Relaxed structures: In2Ga2SSe3

One point defect at a time was put into In2Ga2SSe3: Se-on-S antisite; Ga vacancy (site 1 of 2); In vacancy (next to 1 In and 3 Se). The perfect cell has 32 atoms. Its lattice was held, and the atoms relaxed.

In2Ga2SSe3 (P3m1), relaxed in r2SCAN+D3(BJ) (VASP):
{"group": "P3m1", "cell": {"a": 3.845, "c": 16.388}, "sites": [["Ga", "1a", 0, 0, 0.1783], ["Ga", "1a", 0, 0, 0.3267], ["In", "1c", "2/3", "1/3", 0.66], ["In", "1c", "2/3", "1/3", 0.8297], ["S", "1a", 0, 0, 0.5879], ["Se", "1a", 0, 0, 0.9127], ["Se", "1c", "2/3", "1/3", 0.1103], ["Se", "1c", "2/3", "1/3", 0.3945]]}

In2Ga2SSe3 (P3m1), relaxed in rev-vdW-DF2 (VASP):
{"group": "P3m1", "cell": {"a": 3.877, "c": 16.372}, "sites": [["Ga", "1a", 0, 0, 0.1777], ["Ga", "1a", 0, 0, 0.3274], ["In", "1c", "2/3", "1/3", 0.6594], ["In", "1c", "2/3", "1/3", 0.8301], ["S", "1a", 0, 0, 0.5861], ["Se", "1a", 0, 0, 0.9146], ["Se", "1c", "2/3", "1/3", 0.108], ["Se", "1c", "2/3", "1/3", 0.3968]]}

A neutral Se-on-S antisite in In2Ga2SSe3 (P3m1), 32-atom cell, relaxed in r2SCAN+D3(BJ) (VASP):
{"group": "P3m1", "cell": {"a": 7.69, "c": 16.388}, "sites": [["Ga", "1b", "1/3", "2/3", 0.6742], ["Ga", "1b", "1/3", "2/3", 0.8224], ["Ga", "3d", 0.3336, 0.1668, 0.8224], ["Ga", "3d", 0.3339, 0.1669, 0.6741], ["In", "1c", "2/3", "1/3", 0.1696], ["In", "1c", "2/3", "1/3", 0.3392], ["In", "3d", 0.1653, 0.3305, 0.3382], ["In", "3d", 0.1664, 0.3327, 0.1688], ["S", "3d", 0.3329, 0.1665, 0.4109], ["Se", "1b", "1/3", "2/3", 0.0864], ["Se", "1b", "1/3", "2/3", 0.4203], ["Se", "1c", "2/3", "1/3", 0.6059], ["Se", "1c", "2/3", "1/3", 0.8905], ["Se", "3d", 0.1664, 0.3329, 0.6066], ["Se", "3d", 0.1666, 0.3332, 0.8902], ["Se", "3d", 0.334, 0.167, 0.086]]}

A neutral Se-on-S antisite in In2Ga2SSe3 (P3m1), 32-atom cell, relaxed in rev-vdW-DF2 (VASP):
{"group": "P3m1", "cell": {"a": 7.754, "c": 16.372}, "sites": [["Ga", "1a", 0, 0, 0.6737], ["Ga", "1a", 0, 0, 0.8233], ["Ga", "3d", 0.0003, 0.5001, 0.8232], ["Ga", "3d", 0.0005, 0.5003, 0.6737], ["In", "1b", "1/3", "2/3", 0.169], ["In", "1b", "1/3", "2/3", 0.3397], ["In", "3d", 0.334, 0.167, 0.1681], ["In", "3d", 0.3361, 0.1681, 0.3385], ["S", "3d", 0.5003, 0.0005, 0.4124], ["Se", "1a", 0, 0, 0.0842], ["Se", "1a", 0, 0, 0.4221], ["Se", "1b", "1/3", "2/3", 0.6038], ["Se", "1b", "1/3", "2/3", 0.893], ["Se", "3d", 0.0007, 0.5003, 0.0839], ["Se", "3d", 0.3334, 0.1667, 0.8928], ["Se", "3d", 0.3338, 0.1669, 0.6045]]}

A neutral Ga vacancy (site 1 of 2) in In2Ga2SSe3 (P3m1), 32-atom cell, spin-polarized, relaxed in r2SCAN+D3(BJ) (VASP):
{"group": "P3m1", "cell": {"a": 7.69, "c": 16.388}, "sites": [["Ga", "1a", 0, 0, 0.6382], ["Ga", "3d", 0.0123, 0.5061, 0.6874], ["Ga", "3d", 0.5071, 0.0143, 0.838], ["In", "1b", "1/3", "2/3", 0.1663], ["In", "1b", "1/3", "2/3", 0.3367], ["In", "3d", 0.3327, 0.1664, 0.1669], ["In", "3d", 0.3341, 0.167, 0.3372], ["S", "1a", 0, 0, 0.4103], ["S", "3d", 0.0004, 0.5002, 0.4102], ["Se", "1a", 0, 0, 0.0837], ["Se", "1b", "1/3", "2/3", 0.6104], ["Se", "1b", "1/3", "2/3", 0.8929], ["Se", "3d", 0.3068, 0.1534, 0.8787], ["Se", "3d", 0.3472, 0.1736, 0.6106], ["Se", "3d", 0.5005, 0.0009, 0.084]]}

A neutral Ga vacancy (site 1 of 2) in In2Ga2SSe3 (P3m1), 32-atom cell, spin-polarized, relaxed in rev-vdW-DF2 (VASP):
{"group": "P3m1", "cell": {"a": 7.754, "c": 16.372}, "sites": [["Ga", "1a", 0, 0, 0.6446], ["Ga", "3d", 0.0113, 0.5057, 0.6871], ["Ga", "3d", 0.5074, 0.0148, 0.8395], ["In", "1b", "1/3", "2/3", 0.1654], ["In", "1b", "1/3", "2/3", 0.3372], ["In", "3d", 0.3329, 0.1665, 0.1658], ["In", "3d", 0.3342, 0.1671, 0.3374], ["S", "1a", 0, 0, 0.4112], ["S", "3d", 0.0001, 0.5001, 0.4117], ["Se", "1a", 0, 0, 0.0811], ["Se", "1b", "1/3", "2/3", 0.6087], ["Se", "1b", "1/3", "2/3", 0.8958], ["Se", "3d", 0.303, 0.1515, 0.8793], ["Se", "3d", 0.347, 0.1735, 0.6089], ["Se", "3d", 0.5005, 0.001, 0.0814]]}

A neutral In vacancy (next to 1 In and 3 Se) in In2Ga2SSe3 (P3m1), 32-atom cell, spin-polarized, relaxed in r2SCAN+D3(BJ) (VASP):
{"group": "P3m1", "cell": {"a": 7.69, "c": 16.388}, "sites": [["Ga", "1a", 0, 0, 0.6732], ["Ga", "1a", 0, 0, 0.8213], ["Ga", "3d", 0.0003, 0.5002, 0.8201], ["Ga", "3d", 0.5048, 0.0096, 0.6713], ["In", "1b", "1/3", "2/3", 0.4282], ["In", "3d", 0.3202, 0.1601, 0.3291], ["In", "3d", 0.3386, 0.1693, 0.1589], ["S", "1a", 0, 0, 0.4119], ["S", "3d", 0.5134, 0.0267, 0.4119], ["Se", "1a", 0, 0, 0.08], ["Se", "1b", "1/3", "2/3", 0.6049], ["Se", "1b", "1/3", "2/3", 0.887], ["Se", "3d", 0.0355, 0.5178, 0.0936], ["Se", "3d", 0.3311, 0.1656, 0.6021], ["Se", "3d", 0.3347, 0.1673, 0.8877]]}

A neutral In vacancy (next to 1 In and 3 Se) in In2Ga2SSe3 (P3m1), 32-atom cell, spin-polarized, relaxed in rev-vdW-DF2 (VASP):
{"group": "P3m1", "cell": {"a": 7.754, "c": 16.372}, "sites": [["Ga", "1a", 0, 0, 0.6727], ["Ga", "1a", 0, 0, 0.8223], ["Ga", "3d", 0.5001, 0.0001, 0.8216], ["Ga", "3d", 0.5051, 0.0103, 0.6713], ["In", "1b", "1/3", "2/3", 0.4258], ["In", "3d", 0.3195, 0.1597, 0.3286], ["In", "3d", 0.339, 0.1695, 0.1571], ["S", "1a", 0, 0, 0.4132], ["S", "3d", 0.5144, 0.0289, 0.4132], ["Se", "1a", 0, 0, 0.0771], ["Se", "1b", "1/3", "2/3", 0.6045], ["Se", "1b", "1/3", "2/3", 0.8898], ["Se", "3d", 0.0394, 0.5197, 0.0921], ["Se", "3d", 0.3312, 0.1656, 0.6002], ["Se", "3d", 0.3345, 0.1673, 0.8909]]}
